Relaxed structures: In3PAs2

The P and As atoms of In3PAs2 were arranged in different patterns on the sites that they share. All patterns used one cell of 12 atoms with 6 of these sites, and the atoms and the lattice relaxed.

In3PAs2 (Pm), Pm order with 44% unlike pairs, relaxed in PBEsol:
{"group": "Pm", "cell": {"a": 7.375, "b": 4.253, "c": 10.427, "beta": 90.03}, "sites": [["As", "1a", 0.0036, 0, 0.0038], ["As", "1a", 0.6663, 0, 0.3334], ["As", "1b", 0.4968, 0.5, 0.9976], ["As", "1b", 0.8356, 0.5, 0.6672], ["In", "1a", 0.0074, 0, 0.2562], ["In", "1a", 0.332, 0, 0.9075], ["In", "1a", 0.6602, 0, 0.5854], ["In", "1b", 0.1726, 0.5, 0.5811], ["In", "1b", 0.4925, 0.5, 0.25], ["In", "1b", 0.8338, 0.5, 0.919], ["P", "1a", 0.3314, 0, 0.6628], ["P", "1b", 0.1678, 0.5, 0.336]]}

In3PAs2 (Pm), Pm order with 44% unlike pairs, relaxed in r2SCAN:
{"group": "Pm", "cell": {"a": 7.396, "b": 4.272, "c": 10.456, "beta": 90.04}, "sites": [["As", "1a", 0.0032, 0, 0.0035], ["As", "1a", 0.6661, 0, 0.3333], ["As", "1b", 0.4969, 0.5, 0.9974], ["As", "1b", 0.8353, 0.5, 0.6671], ["In", "1a", 0.007, 0, 0.256], ["In", "1a", 0.3323, 0, 0.9082], ["In", "1a", 0.6607, 0, 0.5854], ["In", "1b", 0.1724, 0.5, 0.5813], ["In", "1b", 0.4931, 0.5, 0.25], ["In", "1b", 0.8341, 0.5, 0.9191], ["P", "1a", 0.3314, 0, 0.663], ["P", "1b", 0.1677, 0.5, 0.3358]]}

In3PAs2 (Pm), Pm order with 50% unlike pairs, relaxed in HSE06:
{"group": "Pm", "cell": {"a": 7.394, "b": 4.271, "c": 10.453, "beta": 90.01}, "sites": [["As", "1a", 0.0026, 0, 0.0054], ["As", "1a", 0.334, 0, 0.6695], ["As", "1a", 0.6667, 0, 0.333], ["As", "1b", 0.835, 0.5, 0.6701], ["In", "1a", 0.0074, 0, 0.2571], ["In", "1a", 0.3396, 0, 0.9216], ["In", "1a", 0.6671, 0, 0.5845], ["In", "1b", 0.1687, 0.5, 0.5813], ["In", "1b", 0.495, 0.5, 0.2484], ["In", "1b", 0.8288, 0.5, 0.9231], ["P", "1b", 0.1691, 0.5, 0.3357], ["P", "1b", 0.4993, 0.5, 0.0024]]}

In3PAs2 (Pm), Pm order with 50% unlike pairs, relaxed in PBEsol:
{"group": "Pm", "cell": {"a": 7.372, "b": 4.255, "c": 10.428, "beta": 90.0}, "sites": [["As", "1a", 0.0028, 0, 0.0056], ["As", "1a", 0.3341, 0, 0.6698], ["As", "1a", 0.6669, 0, 0.3329], ["As", "1b", 0.8353, 0.5, 0.6704], ["In", "1a", 0.0076, 0, 0.2571], ["In", "1a", 0.3397, 0, 0.9217], ["In", "1a", 0.6669, 0, 0.5841], ["In", "1b", 0.1686, 0.5, 0.5809], ["In", "1b", 0.4946, 0.5, 0.2481], ["In", "1b", 0.8285, 0.5, 0.9233], ["P", "1b", 0.1692, 0.5, 0.3357], ["P", "1b", 0.4992, 0.5, 0.0025]]}

In3PAs2 (Pm), Pm order with 50% unlike pairs, relaxed in r2SCAN:
{"group": "Pm", "cell": {"a": 7.396, "b": 4.272, "c": 10.457, "beta": 90.02}, "sites": [["As", "1a", 0.0027, 0, 0.0054], ["As", "1a", 0.3341, 0, 0.6695], ["As", "1a", 0.6668, 0, 0.333], ["As", "1b", 0.8351, 0.5, 0.6701], ["In", "1a", 0.0073, 0, 0.257], ["In", "1a", 0.3395, 0, 0.9215], ["In", "1a", 0.6671, 0, 0.5845], ["In", "1b", 0.1687, 0.5, 0.5814], ["In", "1b", 0.4951, 0.5, 0.2484], ["In", "1b", 0.8289, 0.5, 0.9231], ["P", "1b", 0.1691, 0.5, 0.3357], ["P", "1b", 0.4993, 0.5, 0.0024]]}

In3PAs2 (Cm), relaxed in HSE06:
{"group": "Cm", "cell": {"a": 7.392, "b": 4.271, "c": 10.458, "beta": 90.03}, "sites": [["As", "2a", 0.1655, 0.5, 0.3331], ["As", "2a", 0.4989, 0.5, 0.9941], ["In", "2a", 0.1656, 0.5, 0.0808], ["In", "2a", 0.3322, 0, 0.42], ["In", "2a", 0.4989, 0.5, 0.7414], ["P", "2a", 0.3322, 0, 0.6647]]}

In3PAs2 (Cm), relaxed in PBEsol:
{"group": "Cm", "cell": {"a": 7.363, "b": 4.259, "c": 10.435, "beta": 90.07}, "sites": [["As", "2a", 0.0011, 0, 0.0063], ["As", "2a", 0.3344, 0, 0.6671], ["In", "2a", 0.0011, 0, 0.2589], ["In", "2a", 0.1678, 0.5, 0.5795], ["In", "2a", 0.3345, 0, 0.9191], ["P", "2a", 0.1678, 0.5, 0.3352]]}

In3PAs2 (Cm), relaxed in r2SCAN:
{"group": "Cm", "cell": {"a": 7.394, "b": 4.273, "c": 10.461, "beta": 90.03}, "sites": [["As", "2a", 0.1655, 0.5, 0.333], ["As", "2a", 0.4989, 0.5, 0.9941], ["In", "2a", 0.1656, 0.5, 0.0808], ["In", "2a", 0.3322, 0, 0.4199], ["In", "2a", 0.4989, 0.5, 0.7415], ["P", "2a", 0.3322, 0, 0.6647]]}
